Tetragonal Li3AgCl4 from first principles

This crystal was derived from Li3AgI4 (I-42m) by replacing I by Cl.

Structure relaxed by r2SCAN in our DFT code. Also run on that structure: the hybrid HSE06 (Quantum ESPRESSO). Relaxed separately: PBEsol (our DFT code) and the machine-learned potential SevenNet-0.

Computing times, on virtual CPUs of a shared Intel Xeon server
Method | k-points | One run
r2SCAN (our DFT code) | 6×6×6 | 94 s on 1 CPU
PBEsol (our DFT code) | 6×6×6 | 42 s on 1 CPU
LMBJ (VASP) | 6×6×6 | not given
HSE06 (Quantum ESPRESSO) | 3×3×3 | not given
HSE06+BSE (VASP) | 5×5×5 | not given
SevenNet-0 | n/a | under 1 s on 1 CPU
One run is the wall time to compute the 8-atom cell from scratch, at fixed geometry with those k-points, plus any analysis of its bands, orbitals and charges, which differs between methods. The time of a method with +BSE in its name includes its semilocal bands and screening, but not the run whose gap it borrows.

Band gap (eV): r2SCAN gives 4.17, HSE06 gives 5.08, PBEsol gives 3.58
Formation energy (eV/atom): r2SCAN gives −1.699, PBEsol gives −1.506, SevenNet-0 gives −1.547
Volume per atom (Å³): r2SCAN gives 21.83, PBEsol gives 21.32, SevenNet-0 gives 22.82
Mean static permittivity: r2SCAN gives 4.8, PBEsol gives 5.0
Bulk modulus (GPa): PBEsol gives 27, SevenNet-0 gives 24
Harmonic-mean electron mass (m_e): r2SCAN gives 0.492, PBEsol gives 0.469
Long-wavelength refractive index: r2SCAN gives 1.63, PBEsol gives 1.70
Shear modulus (GPa): PBEsol gives 7, SevenNet-0 gives 7
Debye temperature from elasticity (K): PBEsol gives 192, SevenNet-0 gives 203
Highest TO phonon at Γ (cm⁻¹): r2SCAN gives 376, PBEsol gives 374, SevenNet-0 gives 345

In r2SCAN the gap is nearly direct; the valence edge is mainly Ag d and Cl p. LMBJ in the program VASP disagrees on the harmonic-mean electron mass, giving 0.635 m_e. Excitons were added by the Bethe-Salpeter equation (HSE06+BSE, in VASP), on PBEsol bands moved rigidly to the gap of HSE06. In tests, such excitons' binding energies lay up to 35% above those of published calculations. The ions are held still. In a polar crystal their screening weakens the real binding, at times severalfold if it is well under 1 eV. The equation's k-mesh and limited bands can put its refractive index 5% off, or 10% near the absorption edge. HSE06's gap is often 1 to 3 eV too narrow in a wide-gap crystal, and about 1 eV in a thin film, which puts the excitons too low by as much, and an index up to 15% too high. In HSE06+BSE, the lowest direct exciton's binding energy is 1.28 eV, the lowest bright exciton's energy is 3.83 eV and the mean refractive index at 589 nm is 1.83. The binding energy counts from the smallest direct gap, and that exciton is bright.

At 0 K, r2SCAN finds no imaginary vibration at the zone centre.

Tetragonal, I-42m (No. 121), with a = 5.621 Å, c = 11.055 Å
Li 2a (0, 0, 0), 4d (0, 1/2, 1/4)
Ag 2b (0, 0, 1/2)
Cl 8i (0.268, 0.268, 0.3673)

Li has 4 Cl at 2.36 to 2.38 Å; Ag has 4 Cl at 2.58 Å.